Relaxed structures: CrO2

In CrO2, one Cr atom in 8 was replaced by Sc, V or In. All runs used one cell of 24 atoms, in which the atoms and the lattice relaxed.

Sc substituting for Cr in CrO2 (P42/mnm), 1 in 8, spin-polarized, relaxed in PBEsol (Quantum ESPRESSO):
{"group": "Immm", "cell": {"a": 6.26, "b": 6.317, "c": 11.606}, "sites": [["Cr", "2a", 0, 0, 0], ["Cr", "4i", 0, 0, 0.2484], ["Cr", "4j", 0, 0.5, 0.1275], ["Cr", "4j", 0, 0.5, 0.3749], ["O", "4g", 0, 0.3064, 0], ["O", "4h", 0, 0.3172, 0.5], ["O", "8l", 0, 0.3017, 0.2518], ["O", "8m", 0.1949, 0, 0.1242], ["O", "8m", 0.2072, 0, 0.3622], ["Sc", "2c", 0, 0, 0.5]]}

V substituting for Cr in CrO2 (P42/mnm), 1 in 8, spin-polarized, relaxed in PBEsol (Quantum ESPRESSO):
{"group": "Immm", "cell": {"a": 6.238, "b": 6.255, "c": 11.506}, "sites": [["Cr", "2c", 0, 0, 0.5], ["Cr", "4i", 0, 0, 0.2503], ["Cr", "4j", 0, 0.5, 0.125], ["Cr", "4j", 0, 0.5, 0.3745], ["O", "4e", 0.1962, 0.5, 0.5], ["O", "4f", 0.1968, 0.5, 0], ["O", "8l", 0, 0.1966, 0.3751], ["O", "8l", 0, 0.1972, 0.1217], ["O", "8m", 0.1973, 0.5, 0.2498], ["V", "2a", 0, 0, 0]]}

In substituting for Cr in CrO2 (P42/mnm), 1 in 8, spin-polarized, relaxed in PBEsol (Quantum ESPRESSO):
{"group": "Immm", "cell": {"a": 6.276, "b": 6.323, "c": 11.701}, "sites": [["Cr", "2a", 0, 0, 0], ["Cr", "4i", 0, 0, 0.2457], ["Cr", "4j", 0, 0.5, 0.1277], ["Cr", "4j", 0, 0.5, 0.3741], ["In", "2c", 0, 0, 0.5], ["O", "4g", 0, 0.3071, 0], ["O", "4h", 0, 0.3206, 0.5], ["O", "8l", 0, 0.3019, 0.2522], ["O", "8m", 0.1945, 0, 0.1238], ["O", "8m", 0.2109, 0, 0.3585]]}
